Relaxed structures: NaLiSe2

The Li and Na atoms of NaLiSe2 were arranged in different patterns on the sites that they share. All patterns used one cell of 16 atoms with 8 of these sites, and the atoms and the lattice relaxed.

NaLiSe2 (P63/mmc), relaxed in LDA (VASP):
{"group": "P6_3/mmc", "cell": {"a": 4.376, "c": 9.913}, "sites": [["Li", "2a", 0, 0, 0], ["Na", "2d", "1/3", "2/3", 0.75], ["Se", "4f", "1/3", "2/3", 0.1244]]}

NaLiSe2 (P-3m1), unstable to distortion according to a learned potential, relaxed in PBEsol (our DFT code):
{"group": "P-3m1", "cell": {"a": 4.417, "c": 20.763}, "sites": [["Li", "1a", 0, 0, 0], ["Li", "1b", 0, 0, 0.5], ["Li", "2d", "1/3", "2/3", 0.1225], ["Na", "2c", 0, 0, 0.2486], ["Na", "2d", "1/3", "2/3", 0.6214], ["Se", "2d", "1/3", "2/3", 0.3203], ["Se", "2d", "1/3", "2/3", 0.4396], ["Se", "2d", "1/3", "2/3", 0.823], ["Se", "2d", "1/3", "2/3", 0.9402]]}

NaLiSe2 (P-3m1), unstable to distortion according to a learned potential, relaxed in LDA (VASP):
{"group": "P-3m1", "cell": {"a": 4.342, "c": 20.473}, "sites": [["Li", "1a", 0, 0, 0], ["Li", "1b", 0, 0, 0.5], ["Li", "2d", "1/3", "2/3", 0.1231], ["Na", "2c", 0, 0, 0.2486], ["Na", "2d", "1/3", "2/3", 0.6219], ["Se", "2d", "1/3", "2/3", 0.319], ["Se", "2d", "1/3", "2/3", 0.44], ["Se", "2d", "1/3", "2/3", 0.8219], ["Se", "2d", "1/3", "2/3", 0.9405]]}

NaLiSe2 (P-6m2), unstable to distortion according to a learned potential, relaxed in r2SCAN (our DFT code):
{"group": "P-6m2", "cell": {"a": 4.442, "c": 21.139}, "sites": [["Li", "1c", "1/3", "2/3", 0], ["Li", "1d", "1/3", "2/3", 0.5], ["Li", "2g", 0, 0, 0.1204], ["Na", "2g", 0, 0, 0.3715], ["Na", "2i", "2/3", "1/3", 0.2417], ["Se", "2h", "1/3", "2/3", 0.1825], ["Se", "2h", "1/3", "2/3", 0.299], ["Se", "2i", "2/3", "1/3", 0.0576], ["Se", "2i", "2/3", "1/3", 0.4429]]}

NaLiSe2 (P-6m2), unstable to distortion according to a learned potential, relaxed in PBEsol (our DFT code):
{"group": "P-6m2", "cell": {"a": 4.42, "c": 20.745}, "sites": [["Li", "1c", "1/3", "2/3", 0], ["Li", "1d", "1/3", "2/3", 0.5], ["Li", "2g", 0, 0, 0.1198], ["Na", "2g", 0, 0, 0.3713], ["Na", "2i", "2/3", "1/3", 0.2411], ["Se", "2h", "1/3", "2/3", 0.1801], ["Se", "2h", "1/3", "2/3", 0.2995], ["Se", "2i", "2/3", "1/3", 0.059], ["Se", "2i", "2/3", "1/3", 0.4417]]}

NaLiSe2 (P-6m2), unstable to distortion according to a learned potential, relaxed in LDA (VASP):
{"group": "P-6m2", "cell": {"a": 4.345, "c": 20.459}, "sites": [["Li", "1c", "1/3", "2/3", 0], ["Li", "1d", "1/3", "2/3", 0.5], ["Li", "2g", 0, 0, 0.1203], ["Na", "2g", 0, 0, 0.3717], ["Na", "2i", "2/3", "1/3", 0.242], ["Se", "2h", "1/3", "2/3", 0.1802], ["Se", "2h", "1/3", "2/3", 0.3011], ["Se", "2i", "2/3", "1/3", 0.0597], ["Se", "2i", "2/3", "1/3", 0.441]]}

NaLiSe2 (P3m1), unstable to distortion according to a learned potential, relaxed in r2SCAN (our DFT code):
{"group": "P3m1", "cell": {"a": 4.443, "c": 21.144}, "sites": [["Li", "1a", 0, 0, 0.0052], ["Li", "1a", 0, 0, 0.2463], ["Li", "1b", "1/3", "2/3", 0.1255], ["Li", "1c", "2/3", "1/3", 0.3681], ["Na", "1a", 0, 0, 0.4946], ["Na", "1a", 0, 0, 0.7543], ["Na", "1b", "1/3", "2/3", 0.6245], ["Na", "1c", "2/3", "1/3", 0.8839], ["Se", "1b", "1/3", "2/3", 0.3074], ["Se", "1b", "1/3", "2/3", 0.422], ["Se", "1b", "1/3", "2/3", 0.8263], ["Se", "1b", "1/3", "2/3", 0.9428], ["Se", "1c", "2/3", "1/3", 0.0677], ["Se", "1c", "2/3", "1/3", 0.1828], ["Se", "1c", "2/3", "1/3", 0.5663], ["Se", "1c", "2/3", "1/3", 0.6822]]}

NaLiSe2 (P3m1), unstable to distortion according to a learned potential, relaxed in PBEsol (our DFT code):
{"group": "P3m1", "cell": {"a": 4.421, "c": 20.746}, "sites": [["Li", "1a", 0, 0, 0.0058], ["Li", "1a", 0, 0, 0.2459], ["Li", "1b", "1/3", "2/3", 0.1256], ["Li", "1c", "2/3", "1/3", 0.3678], ["Na", "1a", 0, 0, 0.494], ["Na", "1a", 0, 0, 0.7546], ["Na", "1b", "1/3", "2/3", 0.6244], ["Na", "1c", "2/3", "1/3", 0.8845], ["Se", "1b", "1/3", "2/3", 0.3049], ["Se", "1b", "1/3", "2/3", 0.4221], ["Se", "1b", "1/3", "2/3", 0.826], ["Se", "1b", "1/3", "2/3", 0.9454], ["Se", "1c", "2/3", "1/3", 0.0665], ["Se", "1c", "2/3", "1/3", 0.1844], ["Se", "1c", "2/3", "1/3", 0.5649], ["Se", "1c", "2/3", "1/3", 0.6834]]}

NaLiSe2 (P3m1), unstable to distortion according to a learned potential, relaxed in LDA (VASP):
{"group": "P3m1", "cell": {"a": 4.346, "c": 20.461}, "sites": [["Li", "1a", 0, 0, 0.0053], ["Li", "1a", 0, 0, 0.2465], ["Li", "1b", "1/3", "2/3", 0.1256], ["Li", "1c", "2/3", "1/3", 0.3689], ["Na", "1a", 0, 0, 0.4944], ["Na", "1a", 0, 0, 0.7541], ["Na", "1b", "1/3", "2/3", 0.6243], ["Na", "1c", "2/3", "1/3", 0.8836], ["Se", "1b", "1/3", "2/3", 0.3049], ["Se", "1b", "1/3", "2/3", 0.4237], ["Se", "1b", "1/3", "2/3", 0.8243], ["Se", "1b", "1/3", "2/3", 0.9453], ["Se", "1c", "2/3", "1/3", 0.0657], ["Se", "1c", "2/3", "1/3", 0.185], ["Se", "1c", "2/3", "1/3", 0.5641], ["Se", "1c", "2/3", "1/3", 0.6842]]}
